Relaxed structures: GeTe

The amount of Sb in GeTe was varied, by putting it in place of one Ge atom in cells of 32, 16 and 8 atoms. In each cell the atoms and the lattice relaxed.

Sb substituting for Ge in GeTe (R3m), 6.25% Sb, relaxed in PBE (VASP):
{"group": "R3m", "cell": {"a": 16.947, "c": 10.955}, "sites": [["Ge", "9b", 0.0832, 0.1665, 0.6602], ["Ge", "9b", 0.1666, 0.0833, 0.3273], ["Ge", "9b", 0.1683, 0.3366, 0.3355], ["Ge", "18c", 0.0818, 0.4149, 0.6597], ["Sb", "3a", 0, 0, 0.0087], ["Te", "3a", 0, 0, 0.5254], ["Te", "9b", 0.0838, 0.1675, 0.1931], ["Te", "9b", 0.1668, 0.3336, 0.8588], ["Te", "9b", 0.1738, 0.0869, 0.853], ["Te", "18c", 0.0846, 0.4167, 0.1934]]}

Sb substituting for Ge in GeTe (R3m), 12.5% Sb, relaxed in PBE (VASP):
{"group": "R3m", "cell": {"a": 8.499, "c": 21.896}, "sites": [["Ge", "3a", 0, 0, 0.4952], ["Ge", "9b", 0.1667, 0.3335, 0.3368], ["Ge", "9b", 0.1669, 0.3338, 0.8366], ["Sb", "3a", 0, 0, 0.995], ["Te", "3a", 0, 0, 0.2382], ["Te", "3a", 0, 0, 0.7383], ["Te", "9b", 0.0026, 0.5013, 0.2363], ["Te", "9b", 0.172, 0.3439, 0.0734]]}

Sb substituting for Ge in GeTe (R3m), 25% Sb, relaxed in PBE (VASP):
{"group": "R3m", "cell": {"a": 8.487, "c": 11.434}, "sites": [["Ge", "9b", 0.0003, 0.5002, 0.0118], ["Sb", "3a", 0, 0, 0.9788], ["Te", "3a", 0, 0, 0.4739], ["Te", "9b", 0.0055, 0.5027, 0.476]]}
